Relaxed structures: Nb3AsP2

The P and As atoms of Nb3AsP2 were arranged in different patterns on the sites that they share. All patterns used one cell of 12 atoms with 6 of these sites, and the atoms and the lattice relaxed.

Nb3AsP2 (Cm), Cm order with 42% unlike pairs, relaxed in r2SCAN (VASP):
{"group": "Cm", "cell": {"a": 12.041, "b": 3.389, "c": 10.087, "beta": 106.21}, "sites": [["As", "2a", 0.4162, 0.5, 0.6406], ["As", "2a", 0.4172, 0.5, 0.3043], ["Nb", "2a", 0.0023, 0.5, 0.1615], ["Nb", "2a", 0.0027, 0.5, 0.8394], ["Nb", "2a", 0.0042, 0.5, 0.5021], ["Nb", "2a", 0.2444, 0, 0.5816], ["Nb", "2a", 0.2455, 0, 0.2485], ["Nb", "2a", 0.2515, 0, 0.9171], ["P", "2a", 0.1656, 0.5, 0.3875], ["P", "2a", 0.1671, 0.5, 0.7245], ["P", "2a", 0.1694, 0.5, 0.0554], ["P", "2a", 0.4182, 0.5, 0.9722]]}

Nb3AsP2 (Cm), Cm order with 42% unlike pairs, relaxed in PBE (CP2K):
{"group": "Cm", "cell": {"a": 12.076, "b": 3.41, "c": 10.144, "beta": 106.26}, "sites": [["As", "2a", 0.4162, 0.5, 0.6408], ["As", "2a", 0.4173, 0.5, 0.3042], ["Nb", "2a", 0.0023, 0.5, 0.1611], ["Nb", "2a", 0.0027, 0.5, 0.8397], ["Nb", "2a", 0.0042, 0.5, 0.5022], ["Nb", "2a", 0.2438, 0, 0.5815], ["Nb", "2a", 0.2451, 0, 0.2483], ["Nb", "2a", 0.2516, 0, 0.9171], ["P", "2a", 0.1656, 0.5, 0.3874], ["P", "2a", 0.1672, 0.5, 0.7248], ["P", "2a", 0.1698, 0.5, 0.0554], ["P", "2a", 0.4184, 0.5, 0.9722]]}

Nb3AsP2 (Cm), Cm order with 50% unlike pairs, relaxed in r2SCAN (VASP):
{"group": "Cm", "cell": {"a": 12.044, "b": 3.374, "c": 10.131, "beta": 106.26}, "sites": [["As", "2a", 0.1734, 0.5, 0.0583], ["As", "2a", 0.4176, 0.5, 0.638], ["Nb", "2a", 0.0005, 0.5, 0.1683], ["Nb", "2a", 0.0029, 0.5, 0.8365], ["Nb", "2a", 0.0041, 0.5, 0.4962], ["Nb", "2a", 0.2458, 0, 0.5812], ["Nb", "2a", 0.2554, 0, 0.9113], ["Nb", "2a", 0.2559, 0, 0.2579], ["P", "2a", 0.167, 0.5, 0.7216], ["P", "2a", 0.1687, 0.5, 0.3881], ["P", "2a", 0.4207, 0.5, 0.3066], ["P", "2a", 0.4208, 0.5, 0.9733]]}

Nb3AsP2 (Cm), Cm order with 50% unlike pairs, relaxed in PBE (CP2K):
{"group": "Cm", "cell": {"a": 12.077, "b": 3.394, "c": 10.193, "beta": 106.31}, "sites": [["As", "2a", 0.174, 0.5, 0.0586], ["As", "2a", 0.4175, 0.5, 0.6379], ["Nb", "2a", 0.0003, 0.5, 0.1683], ["Nb", "2a", 0.0028, 0.5, 0.8366], ["Nb", "2a", 0.0041, 0.5, 0.496], ["Nb", "2a", 0.2451, 0, 0.5809], ["Nb", "2a", 0.2554, 0, 0.9109], ["Nb", "2a", 0.256, 0, 0.2584], ["P", "2a", 0.167, 0.5, 0.7216], ["P", "2a", 0.1687, 0.5, 0.3881], ["P", "2a", 0.421, 0.5, 0.3067], ["P", "2a", 0.421, 0.5, 0.9735]]}

Nb3AsP2 (Cm), Cm order with 25% unlike pairs, relaxed in r2SCAN (VASP):
{"group": "Cm", "cell": {"a": 12.026, "b": 3.374, "c": 10.143, "beta": 106.24}, "sites": [["As", "2a", 0.1694, 0.5, 0.3902], ["As", "2a", 0.4206, 0.5, 0.306], ["Nb", "2a", 0.0023, 0.5, 0.5097], ["Nb", "2a", 0.0026, 0.5, 0.8338], ["Nb", "2a", 0.0027, 0.5, 0.1577], ["Nb", "2a", 0.2494, 0, 0.2421], ["Nb", "2a", 0.253, 0, 0.9163], ["Nb", "2a", 0.2544, 0, 0.5912], ["P", "2a", 0.1696, 0.5, 0.0522], ["P", "2a", 0.1701, 0.5, 0.7253], ["P", "2a", 0.4193, 0.5, 0.9697], ["P", "2a", 0.4196, 0.5, 0.6432]]}

Nb3AsP2 (Cm), Cm order with 25% unlike pairs, relaxed in PBE (CP2K):
{"group": "Cm", "cell": {"a": 12.055, "b": 3.394, "c": 10.211, "beta": 106.31}, "sites": [["As", "2a", 0.1695, 0.5, 0.3903], ["As", "2a", 0.421, 0.5, 0.3061], ["Nb", "2a", 0.002, 0.5, 0.5103], ["Nb", "2a", 0.0025, 0.5, 0.8338], ["Nb", "2a", 0.0026, 0.5, 0.1569], ["Nb", "2a", 0.249, 0, 0.2414], ["Nb", "2a", 0.2529, 0, 0.9162], ["Nb", "2a", 0.2542, 0, 0.5917], ["P", "2a", 0.1698, 0.5, 0.0519], ["P", "2a", 0.1702, 0.5, 0.7257], ["P", "2a", 0.4194, 0.5, 0.9693], ["P", "2a", 0.4196, 0.5, 0.6437]]}
